Computed properties of Li4Tl2Al2Se5S3 (P1)

This crystal was derived from Li2TlAlSe4 (I-4) by replacing 37.5% of the Se by S in an ordered pattern.

Method
We optimised the atoms and lattice with plane-wave PBEsol in GPAW. We then ran the hybrid HSE06 (VASP) and r2SCAN (VASP) on the result. For comparison we relaxed it with the machine-learned potential SevenNet-0.

Computing times, on virtual CPUs of a shared AMD EPYC server
Method | k-points | One run
PBEsol (GPAW) | 4×4×3 | 4.1 min on 4 CPUs
r2SCAN (VASP) | 4×4×3 | not given
B1WC (VASP) | 2×2×2 | not given
HSE06 (VASP) | 2×2×2 | not given
SevenNet-0 | n/a | under 1 s on 1 CPU
One run is the wall time to compute the 16-atom cell from scratch, at fixed geometry with those k-points, plus any analysis of its bands, orbitals and charges, which differs between methods.

Spin-orbit coupling is left out of the properties listed below, though the crystal holds Tl. The formation energy's elemental references include the S8 molecule.

Properties
Property | Method and value
Band gap (eV) | PBEsol gives 1.63, HSE06 gives 2.58, r2SCAN gives 2.03
Formation energy (eV/atom) | PBEsol gives −0.878, SevenNet-0 gives −0.898
Volume per atom (Å³) | PBEsol gives 23.57, SevenNet-0 gives 24.54
Harmonic-mean electron mass (m_e) | PBEsol gives 0.307, r2SCAN gives 0.400
Harmonic-mean hole mass (m_e) | PBEsol gives 0.59, r2SCAN gives 0.67

In PBEsol the gap is direct in this ordered cell; the valence edge is mainly Se p.

Structure
The crystal is triclinic (P1). Its primitive cell in extended XYZ format, in Å:
16
Lattice="2.9345 2.8642 -5.5517 2.9417 2.8897 5.5687 5.8945 -5.7721 -0.0095" pbc="T T T"
Li 3.016 2.816 5.447
Li 5.866 -0.008 -0.177
Li 5.871 2.861 -2.601
Li 5.947 -2.801 -2.74
Al 8.79 -0.051 -2.753
Al 2.923 -0.011 -2.723
S 7.434 -1.341 -1.483
S 4.493 1.554 4.06
S 4.294 1.311 -1.492
Se 4.536 4.348 1.489
Se 4.537 -1.386 1.509
Se 7.357 -1.546 4.056
Se 7.225 -4.396 1.497
Se 7.186 1.409 1.485
Tl 8.817 -2.908 0.016
Tl 5.872 0.004 -5.531